Relaxed structures from a DFT study of interstitial Ti in LaAlO3 (R-3c)

They can include metastable forms and reference structures, such as a clean host or a free molecule. Learned potentials proposed many of the starting structures, and made any amorphous part.

A periodic cell (40 Al, 40 La, 120 O and 1 Ti atoms, charge +3, atomic moments summing to 1 μB), relaxed in r2SCAN:
201
Lattice="-2.6844 -4.6495 13.1107 8.0532 7.7492 8.7405 -13.4219 1.5498 4.3702" pbc="T T T"
Al -0.007 0.001 0.013
O -1.349 2.219 3.188
O -2.856 -0.018 3.288
La 0 0.023 3.262
O 1.357 2.382 3.317
Al -2.69 1.527 4.364
Al -8.058 1.553 4.367
O -6.736 0.666 5.392
O -1.343 0.679 5.38
La 0.014 3.081 5.445
O 2.88 3.125 5.423
La -2.738 -1.461 5.465
O -9.415 0.923 5.536
O -4.052 0.862 5.511
La -5.367 3.046 5.458
O -2.535 3.048 5.466
O 1.356 0.929 5.561
Al 0.005 0.059 6.534
Al 2.697 4.649 6.545
Al -10.736 -0.001 6.556
Al -5.395 0.003 6.555
Al -2.695 4.551 6.579
O 1.328 3.77 7.546
O -6.72 -0.88 7.588
O -1.367 -0.846 7.573
La -8.066 1.553 7.64
O -5.566 1.562 7.631
O -9.381 3.741 7.552
O -4.035 3.767 7.574
La 5.353 6.189 7.642
O -9.388 -0.682 7.678
O -4.046 -0.622 7.72
O -10.919 1.518 7.685
La -2.698 1.544 7.664
O -0.201 1.566 7.651
O -6.694 3.999 7.697
O -1.365 3.988 7.744
O 4.025 3.965 7.704
O 2.492 6.179 7.666
Al -10.728 3.101 8.738
Al -5.383 3.105 8.726
Al -0.004 3.111 8.732
Al -2.758 -1.517 8.758
O -1.326 6.863 9.711
O -1.391 -2.41 9.808
La -10.712 0.048 9.826
O -7.938 0.002 9.815
La -5.406 0.019 9.826
O -2.508 0.027 9.812
O -13.178 0.073 9.795
O -9.404 2.239 9.773
O -4.048 2.235 9.765
O 1.337 2.22 9.758
La -2.691 4.636 9.845
La -8.042 4.658 9.821
O -5.203 4.666 9.811
O 0.195 4.662 9.809
La 2.691 4.653 9.838
O 4.011 6.886 9.774
O -4.082 -2.156 9.936
La -0.015 0.111 9.894
O -6.73 2.437 9.883
O -1.348 2.448 9.914
O 1.327 7.105 9.906
O 6.694 7.095 9.901
Al -5.405 -3.087 10.924
Al -8.063 1.558 10.911
Al -2.702 1.551 10.916
Al -5.372 6.207 10.917
Al -0.002 6.201 10.913
Al 5.367 6.199 10.922
O -4.018 0.627 11.918
O -6.702 5.319 11.945
O -1.337 5.295 11.923
La -8.083 -1.556 11.998
O -0.17 -1.55 12.032
O -10.919 -1.534 12.025
La -2.696 -1.542 12.014
O -9.393 0.686 11.955
O 1.376 0.663 11.954
O -6.718 0.85 12.033
La -10.731 3.13 12.018
O -8.217 3.094 12.029
La -5.386 3.107 11.974
O -2.88 3.083 12.029
La -0.009 3.126 12.017
O 2.483 3.103 12.014
O 4.043 5.305 11.957
O -5.538 7.746 12.033
O -0.217 7.74 12.02
La 2.673 7.732 12.002
La -2.698 7.754 12.046
O -4.036 -3.785 12.066
O -5.586 -1.582 12.05
O -12.081 0.923 12.121
O -1.324 0.871 12.053
O -4.014 5.533 12.053
O 1.348 5.543 12.073
La -13.363 -1.172 12.279
Al -10.695 0.039 13.131
Al -5.382 -0.003 13.064
Al -0.001 -0.005 13.105
Al 2.669 4.647 13.102
Al -8.057 4.658 13.104
Al -2.698 4.655 13.094
O -7.897 -3.083 14.139
O -9.417 -0.887 14.128
O -4.047 -0.867 14.141
La -8.038 1.55 14.146
O -5.214 1.577 14.093
O 3.989 3.723 14.106
O -6.74 3.791 14.145
La -5.385 -3.15 14.157
La -10.72 -3.097 14.225
O -2.524 -3.092 14.181
O -1.339 -0.679 14.247
La -2.67 1.528 14.158
La 2.612 1.543 14.191
O -10.515 1.566 14.236
O 0.155 1.56 14.168
O -1.389 3.776 14.157
O -7.883 6.218 14.184
La -5.375 6.216 14.168
O -2.506 6.222 14.166
La -0.007 6.21 14.187
O 2.843 6.189 14.21
O -4.051 8.423 14.17
O -6.734 -0.653 14.265
O -12.099 -0.618 14.289
O -9.398 4.004 14.284
O -4.068 4.041 14.251
O 1.303 3.993 14.254
Al -5.374 3.102 15.173
Al -8.083 -1.57 15.268
Al -2.653 -1.57 15.27
Al -10.716 3.119 15.304
Al -0.007 3.096 15.282
Al -13.426 -1.552 15.353
La -5.333 -0.216 16.228
O -6.693 2.104 16.245
O -3.916 2.312 16.241
O -9.39 -2.487 16.288
O -14.759 -2.437 16.341
O -1.284 2.194 16.308
La -2.672 4.64 16.338
O -3.986 6.802 16.321
O -6.71 -2.249 16.414
O -8.299 -0.056 16.38
O -2.786 -0.056 16.366
La -10.781 -0.012 16.384
La 0.027 -0.032 16.371
O 1.358 2.422 16.425
O -0.18 4.637 16.396
La -8.039 4.667 16.37
La 2.574 4.689 16.41
O 5.038 4.694 16.427
O -6.686 7.065 16.434
O -12.058 -2.184 16.476
O -9.318 2.504 16.527
O -5.556 4.572 16.464
Al -8.076 1.432 17.394
Al -2.548 1.469 17.411
Al -5.352 6.286 17.437
Al 2.679 1.552 17.475
Al -0.044 6.204 17.472
La -5.23 2.419 18.078
O -6.71 0.593 18.434
O -10.513 -1.51 18.542
O -12.063 0.692 18.512
O -1.292 0.687 18.494
O -2.61 3.061 18.51
O 2.845 3.142 18.528
O 1.27 5.332 18.53
La -13.418 -1.548 18.586
O -3.921 0.668 18.602
La -0.006 3.08 18.561
O -4.2 5.297 18.59
O -1.452 5.521 18.592
O 1.351 0.915 18.661
O -9.343 0.993 18.676
O -7.443 3.348 18.729
O -6.765 5.801 18.759
Ti -5.735 4.403 19.476
Al -2.726 4.649 19.649
Al -10.716 0.009 19.666
Al -8.263 4.758 19.742
O -4.193 3.837 20.616
O -5.565 1.595 20.675
O -9.396 3.702 20.654
O 1.316 3.74 20.662
O -10.926 1.528 20.786
La -8.046 1.54 20.769
La -2.671 1.512 20.752
O -1.423 3.93 20.789
O -6.754 4.198 21.029
Al -0.023 3.09 21.837
Al -5.361 3.095 21.937
O -9.395 2.252 22.882
O -6.715 2.442 23
La -8.108 4.681 23.026
O -5.13 4.654 23.006

A periodic cell (16 Al, 16 La and 48 O atoms), relaxed in HSE06:
80
Lattice="-5.3688 3.0997 8.7405 -5.3688 -3.0997 -8.7405 0 -6.1993 8.7405" pbc="T T T"
La -5.365 -3.095 -5.463
Al -2.684 -1.55 -4.37
O -5.181 -4.644 -3.283
O -6.804 -2.486 -3.278
O -4.117 -2.159 -3.272
Al -5.369 -3.1 -2.185
La -5.366 -6.194 -1.093
O -6.622 -4.04 -1.098
O -3.933 -3.713 -1.092
O -5.557 -1.555 -1.087
La -8.05 -1.544 -1.092
La -2.682 -1.544 -1.093
Al -2.684 -4.649 0
Al -5.369 0 0
Al 0 0 0
O -5.181 -7.744 1.087
O -6.804 -5.586 1.093
O -4.116 -5.259 1.098
O -7.865 -3.095 1.087
La -5.372 -3.105 1.093
O -2.496 -3.094 1.087
O -9.489 -0.937 1.092
O -4.12 -0.936 1.093
O -6.8 -0.61 1.098
O -1.432 -0.609 1.098
Al -5.369 -6.199 2.185
Al -8.053 -1.55 2.185
Al -2.684 -1.55 2.185
O -6.621 -7.14 3.272
O -3.933 -6.813 3.278
O -5.557 -4.655 3.283
La -8.05 -4.645 3.278
La -2.681 -4.644 3.278
O -9.306 -2.491 3.272
O -3.937 -2.49 3.272
O -6.618 -2.164 3.278
O -1.249 -2.163 3.278
O -8.242 -0.005 3.283
La -5.366 0.005 3.277
O -2.872 -0.005 3.283
Al -5.369 -3.1 4.37
Al 0 -3.1 4.37
Al -2.684 1.55 4.37
O -7.865 -6.194 5.458
La -5.372 -6.203 5.463
O -2.496 -6.194 5.457
O -9.488 -4.036 5.463
O -4.12 -4.036 5.463
O -6.801 -3.708 5.468
O -1.432 -3.709 5.468
La -8.057 -1.555 5.463
La -2.687 -1.556 5.463
O -5.181 -1.545 5.457
O -6.804 0.614 5.463
O -4.116 0.941 5.468
Al -8.053 -4.649 6.556
Al -2.685 -4.65 6.555
Al -5.369 0 6.555
O -9.306 -5.59 7.643
O -3.937 -5.59 7.642
O -6.618 -5.263 7.648
O -1.249 -5.263 7.648
La -5.365 -3.096 7.648
O -6.621 -0.941 7.642
O -3.933 -0.614 7.648
O -8.241 -3.105 7.653
O -2.873 -3.105 7.653
O -5.557 1.544 7.653
Al -2.684 -1.55 8.74
La -8.056 -4.655 9.833
La -2.688 -4.654 9.833
O -5.181 -4.644 9.828
O -6.804 -2.486 9.833
O -4.116 -2.159 9.839
La -5.373 -0.006 9.834
Al -5.369 -3.1 10.926
O -6.622 -4.04 12.013
O -3.934 -3.713 12.018
O -5.557 -1.555 12.024
La -5.372 -3.104 14.203

A periodic cell (16 Al, 16 La, 48 O and 1 Ti atoms, charge +4), relaxed in HSE06:
81
Lattice="-5.3688 3.0997 8.7405 -5.3688 -3.0997 -8.7405 0 -6.1993 8.7405" pbc="T T T"
La -5.402 -3.091 -5.484
Al -8.035 -1.57 -4.263
O -5.45 -4.612 -3.399
O -4.112 -2.275 -3.397
O -6.76 -2.312 -3.175
Al -5.361 -3.113 -2.234
O -3.94 -3.927 -1.299
La -5.24 -6.1 -1.221
La -2.712 -1.724 -1.214
O -6.618 -3.975 -1.053
La -7.962 -1.612 -1.107
O -5.254 -1.595 -1.053
Al -2.718 -4.641 -0.066
Al -10.491 -0.151 -0.111
Al -8.029 -4.676 0.013
Al -5.343 -0.021 0.013
O -5.717 -7.678 0.738
O -1.589 -0.514 0.739
O -8.194 -3.025 0.949
O -6.86 -0.695 0.95
O -4.17 -5.365 0.962
La -5.403 -3.091 1.049
O -2.803 -3.021 0.961
O -6.867 -5.288 1.323
O -9.548 -0.703 1.29
O -4.237 -0.736 1.32
Al -5.451 -6.18 2.115
Al -8.084 -1.542 2.136
Al -2.751 -1.504 2.115
O -4.067 -7.123 2.988
O -1.237 -2.22 2.988
La -2.768 -4.612 3.075
O -6.63 -2.374 3.069
O -6.715 -7.025 3.315
La -8.067 -4.523 3.309
O -9.297 -2.392 3.319
O -7.966 -0.069 3.321
La -5.492 -0.061 3.301
O -2.665 0.014 3.314
O -5.263 -4.72 3.367
O -3.917 -2.407 3.365
Al -2.741 -7.763 4.275
Al -5.409 -3.087 4.324
Al -0.025 -3.057 4.275
O -2.92 -6.119 5.242
O -1.544 -3.713 5.243
O -6.845 -3.793 5.331
O -5.501 -1.487 5.328
O -8.058 -6.183 5.427
La -5.472 -6.241 5.368
La -8.067 -1.56 5.391
La -2.705 -1.456 5.366
O -4.057 0.766 5.428
O -9.529 -3.908 5.536
O -6.765 0.878 5.536
O -4.213 -3.782 5.678
Ti -2.75 -4.619 6.276
Al -8.015 -4.667 6.532
Al -5.343 -0.039 6.533
O -0.989 -5.628 7.138
O -6.42 -5.388 7.453
O -3.917 -1.051 7.454
O -8.002 -3.151 7.66
La -5.481 -3.048 7.671
O -6.646 -0.82 7.658
O -9.127 -5.552 7.759
O -5.145 1.366 7.759
O -3.554 -5.568 7.904
O -2.343 -3.453 7.908
Al -1.801 -5.17 8.513
La -8.03 -4.661 9.805
O -5.46 -4.572 9.796
O -4.152 -2.288 9.796
La -5.357 -0.027 9.808
O -6.849 -2.262 9.864
La -3.094 -4.422 10.35
Al -5.55 -3.004 10.914
O -6.754 -3.872 12.008
O -5.416 -1.529 12.01
O -4.117 -3.822 12.088
La -5.273 -3.167 14.033

A periodic cell (16 Al, 16 La, 48 O and 1 Ti atoms, charge +3, net moment 1 μB), relaxed in HSE06:
81
Lattice="-5.3688 3.0997 8.7405 -5.3688 -3.0997 -8.7405 0 -6.1993 8.7405" pbc="T T T"
La -5.392 -3.132 -5.469
O -4.204 -2.11 -3.434
O -5.343 -4.595 -3.329
O -6.869 -2.38 -3.151
Al -5.398 -3.08 -2.294
O -3.73 -3.736 -1.405
La -2.383 -1.3 -1.36
La -5.369 -6.16 -1.122
La -8.091 -1.569 -1.111
O -6.527 -3.983 -0.955
O -5.276 -1.673 -1.023
Al -5.337 -9.23 0
Al -5.358 -0.053 -0.002
Ti -4.09 -2.764 0.135
O -5.227 -7.548 0.94
O -4.146 -4.751 0.891
O -2.378 -2.939 0.861
O -8.222 -3.079 1.074
O -4.09 -1.004 1.068
O -6.813 -0.769 1.079
O -1.429 -0.487 1.091
O -9.524 -0.754 1.176
O -6.918 -5.504 1.261
La -6.031 -3.33 1.57
Al -5.457 -6.267 2.248
Al -8.188 -1.47 2.214
Al -2.647 -1.497 2.195
O -3.887 -6.786 3.07
O -3.986 -2.539 3.201
O -1.286 -2.262 3.173
O -6.608 -7.215 3.304
La -2.688 -4.626 3.255
O -9.38 -2.395 3.313
O -2.852 -0.058 3.331
O -8.172 0.022 3.283
La -5.39 0.006 3.306
La -8.257 -4.715 3.416
O -5.562 -4.742 3.407
O -6.769 -2.225 3.382
Al -2.71 -7.717 4.291
Al -0.039 -3.07 4.361
Al -2.704 1.526 4.371
Al -5.358 -3.108 4.46
O -7.98 -6.145 5.375
O -2.589 -6.142 5.362
O -1.443 -3.72 5.401
La -8.024 -1.561 5.405
O -5.217 -1.504 5.361
La -2.698 -1.55 5.433
O -4.151 0.951 5.426
La -5.391 -6.186 5.465
O -9.482 -3.918 5.52
O -4.102 -3.939 5.524
O -6.775 -3.734 5.542
O -6.806 0.68 5.497
Al -2.661 -4.602 6.513
Al -5.325 -0.047 6.532
Al -8.049 -4.669 6.584
O -1.199 -5.359 7.504
O -3.857 -0.718 7.503
O -9.281 -5.604 7.643
O -6.606 -5.47 7.58
La -5.314 -3.198 7.632
O -6.492 -1.054 7.635
O -3.905 -5.536 7.661
O -2.704 -3.138 7.679
O -5.408 1.483 7.716
O -8.177 -3.204 7.76
Al -7.869 -1.673 8.663
Al -2.754 -1.599 8.693
O -4.197 -2.259 9.726
La -8.028 -4.724 9.826
O -5.29 -4.716 9.811
La -2.713 -4.625 9.825
La -5.328 -0.004 9.816
O -6.862 -2.442 9.945
Al -5.397 -3.137 10.905
O -3.928 -3.802 11.927
O -6.592 -4.029 12.044
O -5.429 -1.582 12.044
La -5.324 -3.071 14.148

A periodic cell (16 Al, 16 La, 48 O and 1 Ti atoms, charge +2), relaxed in HSE06:
81
Lattice="-5.3688 3.0997 8.7405 -5.3688 -3.0997 -8.7405 0 -6.1993 8.7405" pbc="T T T"
La -5.371 -3.109 -5.472
O -5.303 -4.608 -3.338
O -4.13 -2.165 -3.335
O -6.832 -2.396 -3.186
Al -5.416 -3.124 -2.26
La -2.199 -1.251 -1.502
O -3.895 -3.799 -1.22
La -5.369 -6.188 -1.097
La -8.07 -1.561 -1.1
O -6.612 -4.031 -1.035
O -5.459 -1.599 -1.045
Ti -4.039 -2.337 -0.007
O -5.306 -7.693 1.01
O -8.148 -3.066 1.043
O -2.597 -3.052 1.013
O -1.451 -0.618 1.022
O -4.175 -5.268 1.056
O -6.845 -0.655 1.057
O -6.906 -5.537 1.222
O -4.163 -0.854 1.187
O -9.532 -0.815 1.193
La -5.884 -3.412 1.49
Al -5.376 -6.274 2.198
Al -8.136 -1.503 2.199
Al -2.652 -1.53 2.235
O -3.918 -6.899 3.159
O -1.242 -2.262 3.167
O -6.596 -7.17 3.311
La -2.698 -4.648 3.256
O -9.33 -2.452 3.319
O -3.946 -2.495 3.302
O -6.701 -2.218 3.312
O -2.772 -0.052 3.319
O -8.172 -0.021 3.302
La -5.385 -0.003 3.285
La -8.176 -4.692 3.359
O -5.497 -4.743 3.405
Al -5.368 -3.105 4.445
Al -0.026 -3.082 4.362
Al -2.675 1.525 4.356
O -2.576 -6.118 5.319
O -7.997 -6.156 5.388
O -1.469 -3.694 5.405
La -8.053 -1.554 5.433
La -2.697 -1.551 5.448
O -5.26 -1.532 5.41
O -6.743 0.66 5.414
O -4.112 0.903 5.4
La -5.372 -6.208 5.461
O -9.509 -3.951 5.533
O -6.826 -3.724 5.467
O -4.146 -3.953 5.555
Al -2.691 -4.584 6.519
Al -5.303 -0.054 6.52
Al -8.046 -4.646 6.569
O -6.597 -5.369 7.546
O -1.167 -5.323 7.498
O -3.901 -0.739 7.521
La -5.37 -3.107 7.633
O -9.251 -5.562 7.692
O -3.898 -5.575 7.661
O -2.756 -3.159 7.702
O -8.142 -3.141 7.701
O -6.587 -0.915 7.66
O -5.299 1.505 7.678
Al -5.415 -6.138 8.729
Al -8.018 -1.622 8.727
Al -2.759 -1.596 8.699
Al -10.68 -6.16 8.758
La -8.065 -4.655 9.824
La -2.7 -4.666 9.816
O -5.302 -4.621 9.762
O -4.191 -2.201 9.758
La -5.368 0.002 9.818
O -6.845 -2.392 9.917
Al -5.393 -3.112 10.89
O -3.925 -3.804 11.922
O -6.607 -4.031 12
O -5.436 -1.598 12.067
Al -8.069 -4.651 13.014
La -5.268 -3.065 14.103

A periodic cell (16 Al, 16 La, 48 O and 1 Ti atoms, charge +1, net moment 3 μB), relaxed in HSE06:
81
Lattice="-5.3688 3.0997 8.7405 -5.3688 -3.0997 -8.7405 0 -6.1993 8.7405" pbc="T T T"
La -5.373 -3.11 -5.47
O -5.32 -4.604 -3.359
O -4.126 -2.174 -3.333
O -6.833 -2.406 -3.204
Al -5.411 -3.124 -2.252
La -2.302 -1.308 -1.42
O -3.921 -3.908 -1.263
La -5.361 -6.178 -1.1
O -6.624 -4.03 -1.051
La -8.057 -1.564 -1.099
O -5.528 -1.548 -1.114
Ti -4.036 -2.329 -0.011
O -5.316 -7.694 1.006
O -8.105 -3.067 1.044
O -1.445 -0.624 1.03
O -4.163 -5.293 1.062
O -2.54 -3.107 1.087
O -6.843 -0.647 1.059
O -6.884 -5.505 1.22
O -9.528 -0.819 1.191
O -4.148 -0.749 1.238
La -5.766 -3.35 1.4
Al -5.38 -6.259 2.196
Al -8.121 -1.518 2.195
Al -2.659 -1.534 2.227
O -3.921 -6.907 3.165
La -2.699 -4.641 3.244
O -1.238 -2.253 3.182
O -6.6 -7.157 3.308
La -8.15 -4.686 3.339
O -9.323 -2.464 3.313
O -3.945 -2.484 3.309
O -6.687 -2.246 3.277
O -2.751 -0.055 3.336
O -8.16 -0.033 3.313
La -5.38 -0.013 3.27
O -5.49 -4.724 3.378
Al -5.375 -3.106 4.428
Al -0.024 -3.085 4.362
Al -2.676 1.527 4.356
O -2.581 -6.134 5.342
O -7.994 -6.156 5.389
O -1.469 -3.703 5.408
La -2.694 -1.551 5.447
La -8.06 -1.543 5.446
O -5.276 -1.523 5.404
O -6.752 0.688 5.442
O -4.116 0.908 5.405
La -5.372 -6.214 5.474
O -9.513 -3.944 5.542
O -6.83 -3.726 5.455
O -4.147 -3.949 5.553
Al -2.689 -4.598 6.522
Al -5.318 -0.039 6.523
Al -8.047 -4.647 6.567
O -1.185 -5.352 7.499
O -6.6 -5.349 7.55
O -3.909 -0.737 7.526
La -5.372 -3.107 7.636
O -9.26 -5.567 7.686
O -3.906 -5.563 7.656
O -8.125 -3.159 7.714
O -2.752 -3.161 7.71
O -6.593 -0.915 7.658
O -5.333 1.508 7.675
Al -10.692 -6.17 8.748
Al -5.409 -6.144 8.729
Al -8.029 -1.613 8.729
Al -2.746 -1.586 8.71
O -5.314 -4.598 9.746
La -8.062 -4.653 9.823
La -2.71 -4.677 9.816
O -4.179 -2.19 9.771
La -5.381 0.008 9.818
O -6.837 -2.407 9.91
Al -5.391 -3.111 10.892
O -3.924 -3.812 11.916
O -6.607 -4.029 12.007
O -5.442 -1.6 12.069
Al -8.063 -4.651 13.031
La -5.288 -3.071 14.121

A periodic cell (16 Al, 16 La, 48 O and 1 Ti atoms, net moment 2 μB), relaxed in HSE06:
81
Lattice="-5.3688 3.0997 8.7405 -5.3688 -3.0997 -8.7405 0 -6.1993 8.7405" pbc="T T T"
La -5.371 -3.108 -5.46
Al -8.04 -1.563 -4.376
O -5.306 -4.605 -3.348
O -4.116 -2.182 -3.328
O -6.816 -2.404 -3.209
Al -5.401 -3.121 -2.237
La -2.287 -1.311 -1.42
O -3.924 -3.921 -1.25
La -5.355 -6.172 -1.084
O -6.635 -4.03 -1.066
La -8.047 -1.563 -1.087
O -5.532 -1.539 -1.114
Ti -4.027 -2.326 -0.001
O -5.296 -7.701 1.026
O -8.122 -3.053 1.038
O -4.133 -5.317 1.078
O -2.522 -3.115 1.112
O -6.83 -0.64 1.079
O -1.42 -0.623 1.062
O -6.866 -5.532 1.198
O -9.511 -0.809 1.196
O -4.13 -0.731 1.247
La -5.767 -3.339 1.417
Al -5.367 -6.259 2.203
Al -8.115 -1.512 2.205
Al -2.653 -1.532 2.234
O -3.922 -6.915 3.18
O -1.238 -2.248 3.207
O -6.598 -7.15 3.309
La -8.114 -4.667 3.327
La -2.698 -4.638 3.251
O -9.325 -2.457 3.314
O -3.939 -2.47 3.325
O -6.691 -2.213 3.322
O -8.17 -0.023 3.31
La -5.373 -0.017 3.279
O -2.748 -0.047 3.345
O -5.459 -4.734 3.403
Al -5.364 -3.1 4.44
Al -0.014 -3.09 4.373
O -2.594 -6.118 5.334
O -7.976 -6.156 5.401
O -1.456 -3.701 5.43
O -5.254 -1.53 5.428
O -6.733 0.661 5.416
O -4.099 0.904 5.423
La -5.357 -6.212 5.489
O -9.502 -3.944 5.545
O -6.812 -3.728 5.471
La -8.05 -1.538 5.458
La -2.683 -1.547 5.456
O -4.132 -3.937 5.557
Al -2.687 -4.593 6.534
Al -5.308 -0.041 6.533
Al -8.044 -4.647 6.57
O -1.189 -5.32 7.54
O -3.912 -0.743 7.541
O -6.607 -5.344 7.573
La -5.368 -3.107 7.648
O -9.261 -5.561 7.691
O -3.921 -5.535 7.659
O -8.118 -3.155 7.714
O -2.76 -3.151 7.712
O -6.592 -0.912 7.66
O -5.301 1.5 7.699
Al -5.398 -6.144 8.739
Al -8.025 -1.608 8.739
Al -2.739 -1.583 8.715
Al -10.684 -6.169 8.763
La -2.699 -4.681 9.821
La -8.055 -4.647 9.829
O -5.305 -4.597 9.763
O -4.163 -2.19 9.787
La -5.375 0.013 9.826
O -6.817 -2.408 9.905
Al -5.378 -3.105 10.908
O -3.921 -3.808 11.933
O -6.611 -4.025 12.006
O -5.447 -1.596 12.077
Al -8.059 -4.652 13.037
La -5.309 -3.084 14.151

A periodic cell (16 Al, 16 La, 48 O and 1 Ti atoms, charge +2, net moment 2 μB), relaxed in HSE06:
81
Lattice="-5.3688 3.0997 8.7405 -5.3688 -3.0997 -8.7405 0 -6.1993 8.7405" pbc="T T T"
La -5.37 -3.107 -5.466
O -5.283 -4.616 -3.313
O -4.136 -2.16 -3.342
O -6.844 -2.43 -3.215
Al -5.423 -3.107 -2.261
La -2.249 -1.275 -1.461
O -3.873 -3.78 -1.225
La -5.369 -6.193 -1.105
La -8.066 -1.563 -1.103
O -5.518 -1.55 -1.108
O -6.594 -4.024 -1.021
Ti -4.042 -2.342 -0.005
O -5.315 -7.694 1.009
O -4.183 -5.257 1.048
O -1.467 -0.628 1.006
O -8.121 -3.076 1.06
O -2.542 -3.105 1.081
O -6.851 -0.654 1.051
O -6.899 -5.515 1.23
O -4.179 -0.873 1.186
O -9.539 -0.827 1.19
La -5.835 -3.384 1.45
Al -5.38 -6.265 2.197
Al -8.131 -1.51 2.196
Al -2.645 -1.547 2.234
O -3.914 -6.888 3.158
La -2.694 -4.648 3.249
O -1.232 -2.228 3.196
O -6.597 -7.166 3.31
O -9.323 -2.452 3.325
O -3.941 -2.496 3.308
O -6.688 -2.234 3.284
O -8.165 -0.024 3.305
La -5.386 -0.004 3.283
O -2.792 -0.042 3.292
La -8.173 -4.688 3.361
O -5.507 -4.728 3.385
Al -5.372 -3.108 4.438
Al -0.023 -3.079 4.366
Al -2.678 1.522 4.352
O -2.565 -6.132 5.338
O -7.98 -6.169 5.406
O -1.469 -3.696 5.406
La -8.05 -1.554 5.434
La -2.7 -1.551 5.441
O -5.27 -1.53 5.41
O -6.758 0.676 5.443
O -4.121 0.902 5.393
La -5.376 -6.206 5.467
O -9.512 -3.965 5.525
O -6.832 -3.724 5.457
O -4.149 -3.962 5.553
Al -2.688 -4.591 6.519
Al -5.309 -0.046 6.523
Al -8.049 -4.641 6.57
O -1.174 -5.343 7.491
O -3.893 -0.727 7.524
O -6.6 -5.323 7.561
La -5.368 -3.104 7.64
O -9.254 -5.559 7.695
O -3.89 -5.585 7.666
O -2.747 -3.157 7.703
O -8.164 -3.122 7.685
O -6.578 -0.916 7.67
O -5.327 1.516 7.661
Al -5.425 -6.143 8.716
Al -8.006 -1.619 8.741
Al -2.75 -1.59 8.706
Al -10.688 -6.166 8.751
La -8.066 -4.659 9.818
La -2.7 -4.662 9.823
O -5.277 -4.64 9.778
O -4.188 -2.203 9.756
La -5.37 0.004 9.821
O -6.842 -2.44 9.903
Al -5.389 -3.117 10.89
O -3.922 -3.789 11.931
O -6.6 -4.033 12.01
O -5.454 -1.586 12.049
Al -8.066 -4.648 13.022
La -5.27 -3.069 14.101

A periodic cell (16 Al, 16 La and 48 O atoms), relaxed in DD-RSH-CAM:
80
Lattice="-5.3688 3.0997 8.7405 -5.3688 -3.0997 -8.7405 0 -6.1993 8.7405" pbc="T T T"
La -5.369 -3.098 -5.463
Al -2.685 -1.549 -4.37
O -5.188 -4.646 -3.281
O -6.799 -2.476 -3.278
O -4.113 -2.168 -3.274
Al -5.369 -3.1 -2.185
La -5.368 -6.199 -1.092
O -6.623 -4.033 -1.096
O -3.94 -3.723 -1.093
La -8.053 -1.551 -1.093
O -5.549 -1.554 -1.089
La -2.684 -1.55 -1.092
Al -2.685 -4.65 0
Al -5.369 0 0
Al 0 0 0
O -5.188 -7.745 1.089
O -6.798 -5.576 1.093
O -4.114 -5.266 1.096
O -7.873 -3.096 1.09
La -5.369 -3.099 1.093
O -2.504 -3.097 1.09
O -9.482 -0.926 1.093
O -4.114 -0.926 1.093
O -6.798 -0.616 1.096
O -1.429 -0.617 1.096
Al -5.369 -6.199 2.185
Al -2.684 -1.55 2.185
Al -8.053 -1.55 2.185
O -6.625 -7.131 3.275
O -3.939 -6.822 3.277
O -5.548 -4.653 3.281
La -2.684 -4.651 3.277
La -8.053 -4.648 3.278
O -9.308 -2.482 3.275
O -3.939 -2.484 3.275
O -6.623 -2.173 3.278
O -1.255 -2.174 3.278
O -8.233 -0.004 3.281
La -5.368 0 3.278
O -2.865 -0.004 3.281
Al -5.369 -3.099 4.371
Al 0 -3.1 4.37
Al -2.685 1.55 4.37
O -7.873 -6.196 5.459
La -5.369 -6.201 5.462
O -2.504 -6.195 5.46
O -9.483 -4.026 5.463
O -4.114 -4.027 5.463
O -6.797 -3.717 5.466
O -1.429 -3.717 5.466
La -8.052 -1.551 5.464
O -5.188 -1.546 5.46
La -2.685 -1.549 5.463
O -6.799 0.623 5.463
O -4.114 0.933 5.466
Al -8.053 -4.65 6.555
Al -2.684 -4.649 6.556
Al -5.369 0 6.556
O -9.308 -5.582 7.645
O -3.94 -5.582 7.645
O -6.623 -5.273 7.648
O -1.254 -5.273 7.648
La -5.369 -3.098 7.647
O -6.625 -0.933 7.645
O -3.939 -0.624 7.648
O -8.234 -3.104 7.651
O -2.864 -3.103 7.651
O -5.549 1.547 7.651
Al -2.684 -1.549 8.741
La -2.684 -4.65 9.834
La -8.054 -4.649 9.834
O -5.189 -4.646 9.829
O -6.799 -2.476 9.833
O -4.113 -2.167 9.836
La -5.368 0 9.832
Al -5.369 -3.1 10.926
O -6.624 -4.033 12.015
O -3.939 -3.722 12.018
O -5.549 -1.553 12.021
La -5.37 -3.101 14.203
